Relaxed structures: In2GeSiO7

Biaxial strain was applied to In2GeSiO7 in the (001) plane. Positive strain is tensile. Indices refer to the conventional cell of the ordered crystal (Cm). The atoms and the rest of the lattice relaxed, so that the only stress is the imposed one.

In2GeSiO7 (Cm), +0.8% biaxial strain in the (001) plane, relaxed in PBEsol (VASP):
{"group": "Cm", "cell": {"a": 6.653, "b": 8.84, "c": 4.816, "beta": 102.46}, "sites": [["Ge", "2a", 0.2328, 0, 0.404], ["In", "4b", 0.0029, 0.3077, 0.9997], ["O", "2a", 0.0892, 0.5, 0.3], ["O", "2a", 0.3895, 0, 0.7462], ["O", "2a", 0.4844, 0.5, 0.4689], ["O", "4b", 0.2432, 0.1686, 0.2133], ["O", "4b", 0.268, 0.3462, 0.7826], ["Si", "2a", 0.2759, 0.5, 0.5896]]}

In2GeSiO7 (Cm), +1.6% biaxial strain in the (001) plane, relaxed in PBEsol (VASP):
{"group": "Cm", "cell": {"a": 6.706, "b": 8.91, "c": 4.784, "beta": 102.89}, "sites": [["Ge", "2a", 0.2288, 0, 0.4023], ["In", "4b", 0.0025, 0.3084, 0.9996], ["O", "2a", 0.0922, 0.5, 0.2975], ["O", "2a", 0.3921, 0, 0.7432], ["O", "2a", 0.4858, 0.5, 0.4763], ["O", "4b", 0.2412, 0.1669, 0.2102], ["O", "4b", 0.2685, 0.3467, 0.7846], ["Si", "2a", 0.2767, 0.5, 0.592]]}

In2GeSiO7 (Cm), +2.4% biaxial strain in the (001) plane, other dimensions held, relaxed in PBEsol (VASP):
{"group": "Cm", "cell": {"a": 6.759, "b": 8.98, "c": 4.854, "beta": 102.28}, "sites": [["Ge", "2a", 0.2279, 0, 0.4038], ["In", "4b", 0.0022, 0.3093, 0.9993], ["O", "2a", 0.0967, 0.5, 0.298], ["O", "2a", 0.3928, 0, 0.7389], ["O", "2a", 0.4879, 0.5, 0.4845], ["O", "4b", 0.2391, 0.1649, 0.2069], ["O", "4b", 0.268, 0.3473, 0.7848], ["Si", "2a", 0.2763, 0.5, 0.5927]]}
